Crystal record: Pb2Hf6CGe7 (P3m1)

Pb2Hf6CGe7 was built from Sn2Si6CGe7 (P3m1; itself made from SiGe by substitution) by replacing Sn by Pb, then replacing Si by Hf.

Structure relaxed by PBEsol in our DFT code. Also run on that structure: rSCAN (GPAW).

Computing times, on virtual CPUs of a shared Intel Xeon (Granite Rapids) server
Method | k-points | One run
PBEsol (our DFT code) | 8×8×1 | 1.7 min on 2 CPUs
rSCAN (GPAW) | 8×8×1 | not given
One run is the wall time to compute the 16-atom cell from scratch, at fixed geometry with those k-points, plus any analysis of its bands, orbitals and charges, which differs between methods.

An atom moved by 1.2 Å as the cell relaxed, so its bonds may not be those that it was built with. The cell's proportions changed by 32% as it relaxed. A machine-learned potential finds that this structure, once disturbed, distorts and gains at least 395 meV per atom. The density of states is a broadened average over interpolated bands, and can be 20% or more from the value at the Fermi level itself. The formation energy's elemental references include diamond-cubic C.

The crystal is trigonal (P3m1). Its primitive cell in extended XYZ format, in Å:
16
Lattice="4.4492 0 0 -2.2246 3.8531 0 0 0 22.8439" pbc="T T T"
C 0 2.569 16.848
Hf 2.225 1.284 5.401
Hf 0 2.569 2.31
Hf 0 2.569 7.63
Hf 2.225 1.284 16.84
Hf 0 2.569 14.696
Hf 0 2.569 19.001
Ge 2.225 1.284 2.805
Ge 0 2.569 21.818
Ge 2.225 1.284 8.057
Ge 0 2.569 5.038
Ge 2.225 1.284 14.182
Ge 0 2.569 11.942
Ge 2.225 1.284 19.547
Pb 2.225 1.284 10.829
Pb 2.225 1.284 0.094

The machine-learned potential MACE-MPA-0 relaxes the crystal into a higher symmetry, or very nearly so. In PBEsol it is unstable against its elements.

Method | Formation energy (eV/atom) | Volume per atom (Å³) | Density of states within 0.4 eV of E_F (states/eV per atom)
PBEsol | 0.126 | 24.48 | 0.43
rSCAN | n/a | n/a | 0.34

It has no band gap in PBEsol. With 11×11×2 k-points in place of 8×8×1, PBEsol gives a density of states within 0.4 eV of E_F of 0.39 states/eV per atom.